Relaxed structures: SrNiAuCd

Biaxial strain was applied to SrNiAuCd in the (11-20) plane. Positive strain is tensile. Indices refer to the conventional cell of the ordered crystal (R3m). The atoms and the rest of the lattice relaxed, so that the only stress is the imposed one.

SrNiAuCd (R3m), relaxed in HISS (our DFT code):
{"group": "R3m", "cell": {"a": 4.603, "c": 15.522}, "sites": [["Au", "3a", 0, 0, 0.802], ["Cd", "3a", 0, 0, 0.5118], ["Ni", "3a", 0, 0, 0.1867], ["Sr", "3a", 0, 0, 0.0021]]}

SrNiAuCd (R3m), relaxed in LDA (SIESTA):
{"group": "R3m", "cell": {"a": 4.468, "c": 15.157}, "sites": [["Au", "3a", 0, 0, 0.2033], ["Cd", "3a", 0, 0, 0.4822], ["Ni", "3a", 0, 0, 0.8122], ["Sr", "3a", 0, 0, 0.9997]]}

SrNiAuCd (R3m), +1.5% biaxial strain in the (11-20) plane, relaxed in r2SCAN (our DFT code):
{"group": "Cm", "cell": {"a": 7.984, "b": 4.475, "c": 5.955, "beta": 116.55}, "sites": [["Au", "2a", 0.2019, 0, 0.6016], ["Cd", "2a", 0.4809, 0, 0.4474], ["Ni", "2a", 0.3107, 0.5, 0.4437], ["Sr", "2a", 0.004, 0, 0.9995]]}

SrNiAuCd (R3m), +1.5% biaxial strain in the (11-20) plane, relaxed in PBEsol (our DFT code):
{"group": "Cm", "cell": {"a": 7.943, "b": 4.457, "c": 5.863, "beta": 116.85}, "sites": [["Au", "2a", 0.2989, 0.5, 0.4004], ["Cd", "2a", 0.0178, 0.5, 0.5487], ["Ni", "2a", 0.1893, 0, 0.5571], ["Sr", "2a", 0.4966, 0.5, 0.0016]]}

SrNiAuCd (R3m), +1.5% biaxial strain in the (11-20) plane, relaxed in LDA (SIESTA):
{"group": "Cm", "cell": {"a": 7.854, "b": 4.405, "c": 5.757, "beta": 117.05}, "sites": [["Au", "2a", 0.2961, 0.5, 0.3921], ["Cd", "2a", 0.0196, 0.5, 0.5545], ["Ni", "2a", 0.1905, 0, 0.5607], ["Sr", "2a", 0.4963, 0.5, 0.0006]]}

SrNiAuCd (R3m), +3% biaxial strain in the (11-20) plane, relaxed in r2SCAN (our DFT code):
{"group": "Cm", "cell": {"a": 8.102, "b": 4.419, "c": 6.043, "beta": 116.55}, "sites": [["Au", "2a", 0.297, 0.5, 0.3994], ["Cd", "2a", 0.0208, 0.5, 0.5533], ["Ni", "2a", 0.1925, 0, 0.5544], ["Sr", "2a", 0.4923, 0.5, 0.0006]]}

SrNiAuCd (R3m), +3% biaxial strain in the (11-20) plane, relaxed in PBEsol (our DFT code):
{"group": "Cm", "cell": {"a": 8.061, "b": 4.401, "c": 5.949, "beta": 116.85}, "sites": [["Au", "2a", 0.2018, 0, 0.5983], ["Cd", "2a", 0.4805, 0, 0.4507], ["Ni", "2a", 0.3078, 0.5, 0.4449], ["Sr", "2a", 0.0072, 0, 0.9983]]}

SrNiAuCd (R3m), +3% biaxial strain in the (11-20) plane, relaxed in LDA (SIESTA):
{"group": "Cm", "cell": {"a": 7.97, "b": 4.344, "c": 5.842, "beta": 117.05}, "sites": [["Au", "2a", 0.2952, 0.5, 0.3931], ["Cd", "2a", 0.0215, 0.5, 0.5558], ["Ni", "2a", 0.1934, 0, 0.5585], ["Sr", "2a", 0.4925, 0.5, 0.0003]]}

SrNiAuCd (R3m), +4.5% biaxial strain in the (11-20) plane, relaxed in r2SCAN (our DFT code):
{"group": "Cm", "cell": {"a": 8.22, "b": 4.367, "c": 6.131, "beta": 116.55}, "sites": [["Au", "2a", 0.2047, 0, 0.6004], ["Cd", "2a", 0.4777, 0, 0.446], ["Ni", "2a", 0.3039, 0.5, 0.4466], ["Sr", "2a", 0.0111, 0, 0.9991]]}

SrNiAuCd (R3m), +4.5% biaxial strain in the (11-20) plane, relaxed in PBEsol (our DFT code):
{"group": "Cm", "cell": {"a": 8.178, "b": 4.352, "c": 6.036, "beta": 116.85}, "sites": [["Au", "2a", 0.2029, 0, 0.5972], ["Cd", "2a", 0.4791, 0, 0.4505], ["Ni", "2a", 0.3048, 0.5, 0.4466], ["Sr", "2a", 0.0105, 0, 0.998]]}

SrNiAuCd (R3m), +4.5% biaxial strain in the (11-20) plane, relaxed in HSE06 (our DFT code):
{"group": "Cm", "cell": {"a": 8.33, "b": 4.422, "c": 6.093, "beta": 117.11}, "sites": [["Au", "2a", 0.2976, 0.5, 0.4052], ["Cd", "2a", 0.0187, 0.5, 0.5421], ["Ni", "2a", 0.1954, 0, 0.5559], ["Sr", "2a", 0.4909, 0.5, 0.0046]]}

SrNiAuCd (R3m), +4.5% biaxial strain in the (11-20) plane, relaxed in HISS (our DFT code):
{"group": "Cm", "cell": {"a": 8.332, "b": 4.429, "c": 6.079, "beta": 117.19}, "sites": [["Au", "2a", 0.2991, 0.5, 0.4087], ["Cd", "2a", 0.0172, 0.5, 0.5373], ["Ni", "2a", 0.1941, 0, 0.5549], ["Sr", "2a", 0.4922, 0.5, 0.0069]]}

SrNiAuCd (R3m), +4.5% biaxial strain in the (11-20) plane, relaxed in LDA (SIESTA):
{"group": "Cm", "cell": {"a": 8.086, "b": 4.289, "c": 5.927, "beta": 117.05}, "sites": [["Au", "2a", 0.2941, 0.5, 0.394], ["Cd", "2a", 0.023, 0.5, 0.5565], ["Ni", "2a", 0.1963, 0, 0.5569], ["Sr", "2a", 0.4891, 0.5, 0.0004]]}

SrNiAuCd (R3m), +4.5% biaxial strain in the (11-20) plane, other dimensions held, relaxed in r2SCAN (our DFT code):
{"group": "Cm", "cell": {"a": 8.22, "b": 4.541, "c": 6.131, "beta": 116.55}, "sites": [["Au", "2a", 0.1983, 0, 0.5864], ["Cd", "2a", 0.4838, 0, 0.4582], ["Ni", "2a", 0.3111, 0.5, 0.4514], ["Sr", "2a", 0.0042, 0, 0.9962]]}

SrNiAuCd (R3m), +4.5% biaxial strain in the (11-20) plane, other dimensions held, relaxed in PBEsol (our DFT code):
{"group": "Cm", "cell": {"a": 8.178, "b": 4.518, "c": 6.036, "beta": 116.85}, "sites": [["Au", "2a", 0.1969, 0, 0.583], ["Cd", "2a", 0.4856, 0, 0.4634], ["Ni", "2a", 0.3117, 0.5, 0.4514], ["Sr", "2a", 0.0032, 0, 0.9944]]}

SrNiAuCd (R3m), +4.5% biaxial strain in the (11-20) plane, other dimensions held, relaxed in LDA (SIESTA):
{"group": "Cm", "cell": {"a": 8.086, "b": 4.467, "c": 5.927, "beta": 117.05}, "sites": [["Au", "2a", 0.3007, 0.5, 0.4087], ["Cd", "2a", 0.0164, 0.5, 0.5424], ["Ni", "2a", 0.1889, 0, 0.5515], ["Sr", "2a", 0.4966, 0.5, 0.0051]]}
